Relaxed structures: SnGe2

Films of SnGe2 with (110) faces were cut to different thicknesses. Hydrogen caps every broken bond. Indices refer to the conventional cell of the ordered crystal (Imma). On the cubic axes of the simpler crystal in which Ge and Sn aren't told apart, (110) is of the type {210}. The in-plane lattice was held at the bulk's, and all atoms relaxed.

The (110) surface of SnGe2 (Imma), 4.0 Å film, hydrogen-capped, relaxed in r2SCAN:
14
Lattice="7.3333 0.0072 0 -2.4527 5.4661 0 0 0 18.8706" pbc="T T F"
H -0.488 5.371 6.788
H -1.371 3.078 6.92
H 2.549 2.727 7.002
Ge -0.647 4.163 7.718
H 5.542 1.126 8.155
Sn 1.781 3.397 8.388
Ge 5.571 0.017 9.214
Ge -1.89 4.918 9.657
Sn 1.9 1.538 10.483
H 5.473 3.816 10.716
Ge 4.328 0.773 11.152
H 1.132 2.208 11.869
H 5.052 1.857 11.951
H 1.717 5.03 12.083

The (110) surface of SnGe2 (Imma), 4.0 Å film, hydrogen-capped, relaxed in PBEsol:
14
Lattice="7.3238 0 0 -2.4549 5.471 0 0 0 18.8706" pbc="T T F"
H -0.525 5.335 6.784
H 2.518 2.696 6.995
H 5.929 3.012 6.999
Ge -0.659 4.14 7.754
H 5.556 1.113 8.104
Sn 1.773 3.389 8.392
Ge 5.567 0.008 9.188
Ge -1.896 4.926 9.682
Sn 1.899 1.545 10.479
H 5.439 3.821 10.766
Ge 4.331 0.794 11.116
H 5.066 1.921 11.871
H 1.154 2.238 11.875
H 1.741 5.069 12.087

The (110) surface of SnGe2 (Imma), 6.0 Å film, hydrogen-capped, relaxed in r2SCAN:
17
Lattice="7.3333 0.0072 0 -2.4527 5.4661 0 0 0 20.859" pbc="T T F"
H 2.6 2.67 6.905
H -0.562 5.234 6.889
H 5.98 2.91 6.97
Ge -0.625 3.982 7.775
H 5.75 0.891 8.131
Sn 1.832 3.242 8.337
Ge 3.209 5.291 9.239
Ge -1.819 4.657 9.783
Sn 1.968 1.381 10.429
Ge 4.491 0.922 11.075
Ge 5.555 3.06 11.62
Sn 0.669 2.72 12.522
H 4.701 3.703 12.728
Ge 1.749 5.047 13.084
H 3.039 4.874 13.889
H 3.224 0.366 13.97
H 0.585 1.766 13.954

The (110) surface of SnGe2 (Imma), 6.0 Å film, hydrogen-capped, relaxed in PBEsol:
17
Lattice="7.3238 0 0 -2.4549 5.471 0 0 0 20.859" pbc="T T F"
H 2.579 2.666 6.911
H -0.59 5.21 6.867
H 5.957 2.844 7.031
Ge -0.638 3.972 7.795
H 5.745 0.907 8.108
Sn 1.819 3.252 8.351
Ge 3.196 5.305 9.231
Ge -1.828 4.675 9.794
Sn 1.959 1.391 10.429
Ge 4.478 0.933 11.065
Ge 5.536 3.069 11.628
Sn 0.662 2.733 12.508
H 4.673 3.712 12.751
Ge 1.757 5.046 13.063
H 3.084 4.842 13.828
H 0.594 1.776 13.948
H 3.256 0.363 13.992

The (110) surface of SnGe2 (Imma), 8.0 Å film, hydrogen-capped, relaxed in r2SCAN:
20
Lattice="7.3333 0.0072 0 -2.4527 5.4661 0 0 0 22.8473" pbc="T T F"
H 2.539 2.949 6.859
H -0.696 5.376 6.9
H 5.905 3.033 6.975
Ge -0.722 4.118 7.782
H 5.667 1.088 8.164
Sn 1.765 3.444 8.318
Ge 5.572 0.028 9.278
Ge -1.913 4.809 9.793
Sn 1.885 1.538 10.374
Ge 4.388 1.116 11.138
Ge 5.427 3.288 11.71
Sn 0.597 2.859 12.474
Ge 1.942 5.054 13.054
Ge 4.243 4.376 13.569
Sn 0.717 0.953 14.529
H 4.148 3.316 14.683
Ge 3.204 0.279 15.065
H 3.91 1.371 15.872
H 0.725 4.487 15.947
H -0.057 1.448 15.988

The (110) surface of SnGe2 (Imma), 8.0 Å film, hydrogen-capped, relaxed in PBEsol:
20
Lattice="7.3238 0 0 -2.4549 5.471 0 0 0 22.8473" pbc="T T F"
H 2.53 2.934 6.869
H -0.716 5.334 6.875
H 5.89 2.95 7.041
Ge -0.726 4.093 7.803
H 5.665 1.094 8.147
Sn 1.761 3.441 8.336
Ge 5.567 0.026 9.275
Ge -1.914 4.815 9.803
Sn 1.882 1.536 10.38
Ge 4.383 1.113 11.133
Ge 5.415 3.284 11.714
Sn 0.592 2.861 12.468
Ge 1.934 5.052 13.045
Ge 4.231 4.371 13.572
Sn 0.714 0.956 14.511
H 4.133 3.303 14.701
Ge 3.2 0.304 15.044
H 3.908 1.447 15.807
H -0.055 1.462 15.978
H 0.736 4.534 15.972

The (110) surface of SnGe2 (Imma), 9.9 Å film, hydrogen-capped, relaxed in r2SCAN:
23
Lattice="7.3333 0.0072 0 -2.4527 5.4661 0 0 0 24.8357" pbc="T T F"
H 2.594 2.859 6.818
H -0.647 5.226 6.918
H 5.959 2.882 6.99
Ge -0.668 3.966 7.8
H 5.702 0.97 8.185
Sn 1.834 3.307 8.3
Ge 3.169 5.361 9.286
Ge -1.868 4.677 9.804
Sn 1.97 1.395 10.351
Ge 4.46 0.958 11.175
Ge 5.468 3.155 11.725
Sn 0.645 2.724 12.418
Ge 1.997 4.881 13.11
Ge 4.308 4.173 13.661
Sn 0.757 0.851 14.485
Ge 3.309 0.433 15.032
Ge 4.331 2.599 15.55
Sn -0.581 2.223 16.536
H 3.474 3.254 16.65
Ge 0.59 4.531 17.036
H 1.875 4.333 17.845
H -0.365 5.353 17.918
H 6.582 1.365 18.017

The (110) surface of SnGe2 (Imma), 9.9 Å film, hydrogen-capped, relaxed in PBEsol:
23
Lattice="7.3238 0 0 -2.4549 5.471 0 0 0 24.8357" pbc="T T F"
H 2.58 2.856 6.831
H -0.675 5.19 6.892
H 5.938 2.805 7.064
Ge -0.677 3.951 7.824
H 5.693 0.987 8.171
Sn 1.824 3.315 8.322
Ge 3.156 5.374 9.286
Ge -1.874 4.695 9.815
Sn 1.963 1.404 10.361
Ge 4.451 0.966 11.175
Ge 5.452 3.163 11.731
Sn 0.636 2.736 12.418
Ge 1.985 4.893 13.105
Ge 4.292 4.181 13.661
Sn 0.749 0.859 14.475
Ge 3.297 0.443 15.021
Ge 4.314 2.608 15.55
Sn -0.586 2.233 16.514
H 3.45 3.267 16.665
Ge 0.602 4.525 17.011
H 1.929 4.292 17.771
H -0.325 5.347 17.944
H 6.578 1.364 18.004
